Relaxed structures: Sn2BiSb3Te8

One point defect at a time was put into Sn2BiSb3Te8: Te vacancy (site 6 of 8); Sn-on-Te antisite (site 7 of 8); Te interstitial. The perfect cell has 42 atoms. Its lattice was held, and the atoms relaxed.

A neutral Te vacancy (site 6 of 8) in Sn2BiSb3Te8 (Cm), 42-atom cell, relaxed in r2SCAN+rVV10:
41
Lattice="-6.5278 3.7689 0.0017 6.5282 3.7695 -0.0008 2.1809 -1.2592 -28.1501" pbc="T T T"
Te -2.2 1.27 -26.337
Te 2.159 1.268 -26.338
Te -0.018 5.035 -26.337
Sb -0.009 0.005 -24.358
Sb -2.186 3.775 -24.361
Sb 2.165 3.775 -24.362
Te -4.371 2.524 -22.707
Te -0.024 2.521 -22.703
Te 4.333 2.53 -22.704
Te 2.144 1.268 -19.658
Te -0.026 5.048 -19.657
Te -2.213 1.278 -19.638
Bi 0.005 -0.003 -17.897
Bi -2.192 3.784 -17.927
Bi 2.155 3.776 -17.927
Te -4.391 2.535 -15.823
Te -0.038 2.527 -15.822
Te 4.321 2.539 -15.823
Sn 2.178 1.244 -13.96
Sn 0.011 5.03 -13.959
Sn -2.091 1.207 -13.867
Te 0.019 -0.011 -12.123
Te -2.185 3.796 -12.053
Te 2.149 3.764 -12.054
Sb 4.445 2.43 -10.139
Sb 0.119 2.474 -10.138
Sb -4.106 2.37 -9.947
Te 2.243 1.21 -8.54
Te 0.074 4.991 -8.539
Te -0.049 0.028 -5.616
Te -2.188 3.752 -5.602
Te 2.184 3.788 -5.603
Sb -0.016 2.515 -3.957
Sb 4.342 2.526 -3.958
Sb -4.357 2.516 -3.947
Te -2.202 1.272 -1.984
Te 2.156 1.265 -1.959
Te -0.017 5.039 -1.959
Sn -0.008 0.005 -0.077
Sn -2.19 3.785 -0.081
Sn 2.155 3.773 -0.082

A neutral Te vacancy (site 6 of 8) in Sn2BiSb3Te8 (Cm), 42-atom cell, relaxed in rVV10:
41
Lattice="-6.691 3.8631 0.003 6.6832 3.8495 -0.0015 2.2399 -1.2932 -28.0131" pbc="T T T"
Te -2.25 1.299 -26.144
Te 2.213 1.291 -26.146
Te -0.02 5.151 -26.145
Sb 0.005 -0.003 -24.148
Sb -2.232 3.858 -24.142
Sb 2.226 3.853 -24.144
Te -4.474 2.583 -22.46
Te -0.024 2.577 -22.459
Te 4.439 2.582 -22.461
Te -2.249 1.299 -19.658
Te 2.208 1.289 -19.681
Te -0.02 5.156 -19.68
Bi 0.018 -0.01 -17.901
Bi -2.235 3.868 -17.933
Bi 2.216 3.851 -17.935
Te -4.493 2.594 -15.789
Te -0.039 2.585 -15.797
Te 4.425 2.591 -15.798
Sn 2.223 1.266 -13.907
Sn 0.007 5.155 -13.905
Sn -2.144 1.238 -13.834
Te 0.009 -0.005 -12.002
Te -2.253 3.899 -11.932
Te 2.18 3.851 -11.934
Sb 0.071 2.548 -10.004
Sb 4.512 2.514 -10.006
Sb -4.218 2.435 -9.84
Te 2.266 1.249 -8.381
Te 0.044 5.125 -8.379
Te -0.054 0.031 -5.705
Te -2.232 3.825 -5.684
Te 2.254 3.87 -5.685
Sb -4.453 2.571 -4.01
Sb 0 2.566 -4.024
Sb 4.461 2.566 -4.026
Te -2.258 1.303 -2.008
Te 2.211 1.288 -1.982
Te -0.018 5.154 -1.98
Sn 0.004 -0.002 -0.07
Sn -2.236 3.869 -0.077
Sn 2.215 3.851 -0.078

A neutral Sn-on-Te antisite (site 7 of 8) in Sn2BiSb3Te8 (Cm), 42-atom cell, relaxed in r2SCAN+rVV10:
42
Lattice="-6.5278 3.7689 0.0017 6.5282 3.7695 -0.0008 2.1809 -1.2592 -28.1501" pbc="T T T"
Te -2.198 1.269 -26.322
Te 2.155 1.274 -26.32
Te -0.026 5.035 -26.319
Sb -0.007 0.004 -24.332
Sb -2.179 3.773 -24.335
Sb 2.171 3.771 -24.335
Te -4.375 2.526 -22.674
Te -0.014 2.523 -22.678
Te 4.336 2.52 -22.678
Te -2.153 1.243 -19.66
Te 2.201 1.245 -19.655
Te 0.023 5.01 -19.654
Bi -2.15 3.749 -17.932
Bi 2.206 3.757 -17.933
Bi 0.028 -0.016 -17.849
Te -4.309 2.488 -15.83
Te 0.009 2.488 -15.832
Te 4.378 2.518 -15.833
Sn -2.094 1.209 -13.915
Sn 2.179 1.229 -13.892
Sn 0.026 5.037 -13.891
Te -2.16 3.765 -12.173
Te 2.188 3.758 -12.174
Sn 0.015 -0.008 -12.137
Sb 0.073 2.311 -10.228
Sb 4.563 2.551 -10.229
Sb -4.424 2.554 -10.055
Te 2.108 1.224 -8.476
Te -2.172 1.254 -8.524
Te -0.006 5.101 -8.476
Te -0.035 0.02 -5.591
Te -2.209 3.787 -5.592
Te 2.145 3.789 -5.593
Sb -4.372 2.524 -3.937
Sb -0.013 2.514 -3.925
Sb 4.344 2.524 -3.926
Te -2.208 1.275 -1.942
Te 2.137 1.276 -1.943
Te -0.036 5.049 -1.942
Sn -0.015 0.009 -0.063
Sn -2.191 3.777 -0.053
Sn 2.162 3.778 -0.053

A neutral Sn-on-Te antisite (site 7 of 8) in Sn2BiSb3Te8 (Cm), 42-atom cell, relaxed in rVV10:
42
Lattice="-6.691 3.8631 0.003 6.6832 3.8495 -0.0015 2.2399 -1.2932 -28.0131" pbc="T T T"
Te -2.25 1.299 -26.138
Te 2.207 1.299 -26.136
Te -0.029 5.152 -26.135
Sb 0.009 -0.005 -24.109
Sb 2.239 3.843 -24.116
Sb -2.217 3.852 -24.114
Te -4.473 2.583 -22.43
Te -0.01 2.579 -22.433
Te 4.445 2.569 -22.435
Te -2.211 1.277 -19.695
Te 2.233 1.273 -19.695
Te 0.006 5.142 -19.694
Bi 0.023 -0.013 -17.871
Bi -2.217 3.844 -17.943
Bi 2.246 3.847 -17.945
Te -4.425 2.555 -15.833
Te -0.005 2.565 -15.835
Te 4.459 2.571 -15.837
Sn -2.157 1.245 -13.899
Sn 2.236 1.27 -13.838
Sn 0.01 5.141 -13.836
Te -2.232 3.859 -12.065
Te 2.225 3.853 -12.067
Sn 0.003 -0.002 -12.025
Sb 0.09 2.377 -10.088
Sb 4.67 2.584 -10.089
Sb -4.517 2.608 -9.893
Te -2.227 1.286 -8.357
Te 2.176 1.266 -8.309
Te -0.016 5.195 -8.307
Te -0.027 0.016 -5.689
Te -2.259 3.872 -5.671
Te 2.2 3.87 -5.672
Sb -4.46 2.575 -3.996
Sb 0.004 2.56 -3.988
Sb 4.468 2.566 -3.99
Te -2.267 1.309 -1.968
Te 2.183 1.305 -1.969
Te -0.047 5.169 -1.968
Sn -0.001 0.001 -0.054
Sn -2.232 3.859 -0.041
Sn 2.225 3.853 -0.042

A neutral Te interstitial in Sn2BiSb3Te8 (Cm), 42-atom cell, relaxed in r2SCAN+rVV10:
43
Lattice="-6.5278 3.7689 0.0017 6.5282 3.7695 -0.0008 2.1809 -1.2592 -28.1501" pbc="T T T"
Te -2.326 1.343 -26.66
Te 1.97 1.301 -26.591
Te 6.386 1.412 -26.592
Sb 2.079 3.751 -24.711
Sb -2.209 3.862 -24.71
Sb -0.266 0.153 -24.612
Te 4.07 2.474 -23.039
Te -0.108 2.776 -23.038
Te -3.492 2.015 -22.664
Te 0.777 -0.449 -21.989
Te -2.06 1.189 -19.354
Te 2.315 1.247 -19.338
Te 0.078 4.909 -19.337
Bi 0.116 -0.068 -17.656
Bi -2.068 3.699 -17.609
Bi 2.29 3.71 -17.61
Te -4.292 2.478 -15.561
Te 0.08 2.458 -15.588
Te 4.439 2.471 -15.588
Sn -2.115 1.221 -13.736
Sn 2.243 1.216 -13.741
Sn 0.069 4.987 -13.74
Te 0.033 -0.019 -11.9
Te -2.141 3.748 -11.895
Te 2.212 3.749 -11.896
Sb -4.319 2.493 -9.977
Sb 0.035 2.491 -9.968
Sb 4.388 2.494 -9.969
Te -2.169 1.252 -8.329
Te 2.189 1.25 -8.331
Te 0.012 5.017 -8.33
Te -0.104 0.059 -5.713
Te -2.276 3.833 -5.705
Te 2.07 3.824 -5.706
Sb -4.458 2.573 -4.076
Sb -0.1 2.569 -4.074
Sb 4.253 2.571 -4.075
Te -2.32 1.339 -2.124
Te 2.05 1.327 -2.147
Te -0.124 5.099 -2.146
Sn -0.131 0.075 -0.355
Sn 2.041 3.837 -0.287
Sn -2.303 3.852 -0.286

A neutral Te interstitial in Sn2BiSb3Te8 (Cm), 42-atom cell, relaxed in rVV10:
43
Lattice="-6.691 3.8631 0.003 6.6832 3.8495 -0.0015 2.2399 -1.2932 -28.0131" pbc="T T T"
Te -2.446 1.412 -26.488
Te 1.995 1.326 -26.388
Te 6.532 1.458 -26.389
Sb -0.306 0.176 -24.527
Sb 2.088 3.831 -24.468
Sb -2.282 3.989 -24.467
Te 4.147 2.557 -22.788
Te -0.149 2.842 -22.786
Te -3.622 2.091 -22.443
Te 0.739 -0.427 -21.86
Te -2.06 1.189 -19.34
Te 2.418 1.259 -19.346
Te 0.111 4.988 -19.345
Bi 0.167 -0.097 -17.633
Bi -2.087 3.766 -17.604
Bi 2.378 3.774 -17.605
Te 0.111 2.492 -15.568
Te 4.58 2.507 -15.57
Te -4.37 2.522 -15.537
Sn -2.143 1.237 -13.7
Sn 2.321 1.23 -13.706
Sn 0.087 5.087 -13.705
Te 0.043 -0.025 -11.833
Te -2.186 3.832 -11.823
Te 2.272 3.826 -11.824
Sb 0.035 2.548 -9.886
Sb 4.493 2.545 -9.887
Sb -4.424 2.554 -9.891
Te -2.227 1.286 -8.229
Te 2.237 1.278 -8.231
Te 0.003 5.135 -8.229
Te -0.099 0.057 -5.754
Te -2.327 3.915 -5.747
Te 2.129 3.907 -5.749
Sb -4.565 2.636 -4.101
Sb -0.089 2.628 -4.11
Sb 4.362 2.612 -4.111
Te -2.399 1.385 -2.121
Te 2.093 1.365 -2.145
Te -0.144 5.217 -2.143
Sn -0.151 0.087 -0.343
Sn -2.383 3.936 -0.267
Sn 2.083 3.944 -0.269
